Triclinic Ga2AlTe4 from first principles

This crystal was built from Ga2AlTe4 (I-42m) by rearranging the Al and Ga atoms into a pattern of space group P1.

Method
GPAW relaxed the cell in PBEsol, with GPAW's PBE PAW data sets, plane waves to 450 eV, Gaussian smearing of 0.1 eV. A copy was also relaxed with the machine-learned potential PET-OMat-S.

Computing times, on virtual CPUs of a shared Intel Xeon server
Method | k-points | One run
PBEsol (GPAW) | 6×6×5 | 2.9 min on 8 CPUs
r2SCAN (VASP) | 6×6×5 | not given
MVS (VASP) | 6×6×5 | not given
PET-OMat-S | n/a | under 1 s on 1 CPU
One run is the wall time to compute the 14-atom cell from scratch, at fixed geometry with those k-points, plus any analysis of its bands, orbitals and charges, which differs between methods.

The density of states is a broadened average over interpolated bands, and can be 20% or more from the value at the Fermi level itself. The k-mesh alone changes the proportions of a cell here by 13.5%, so axial ratios and single lattice constants are uncertain by about that much.

Structure
The crystal is triclinic (P1). Its primitive cell in POSCAR format:
Ga2AlTe4
1.0
-2.9704 2.9634 5.4146
2.9747 -2.9644 5.4175
6.7021 6.6891 0.001
Al Ga Te
2 4 8
Direct
0.0051 0.005 0.0012
0.0075 0.5082 0.25
0.5038 0.5042 0.4992
0.51 0.0089 0.7498
0.5169 0.0171 0.2504
0.0155 0.5141 0.7494
0.1477 0.6121 0.0096
0.6483 0.1101 0.5029
0.1075 0.1084 0.2555
0.6034 0.605 0.754
0.6115 0.1471 0.9972
0.1098 0.6496 0.49
0.6075 0.6084 0.2448
0.1056 0.1019 0.7461

Stability
At 0 K, PET-OMat-S finds no imaginary vibration in a supercell of 56 atoms. In PBEsol another ordering, of space group Fmm2, lies 10 meV/atom lower.

Properties
Property | PBEsol | PET-OMat-S
Formation energy (eV/atom) | −0.251 | −0.310
Volume per atom (Å³) | 30.75 | 33.68
Bulk modulus (GPa) | n/a | 23
Density of states within 0.4 eV of E_F (states/eV per atom) | 0.24 | n/a

It has no band gap in PBEsol, and the states at the Fermi level are mainly Te p and Ga s.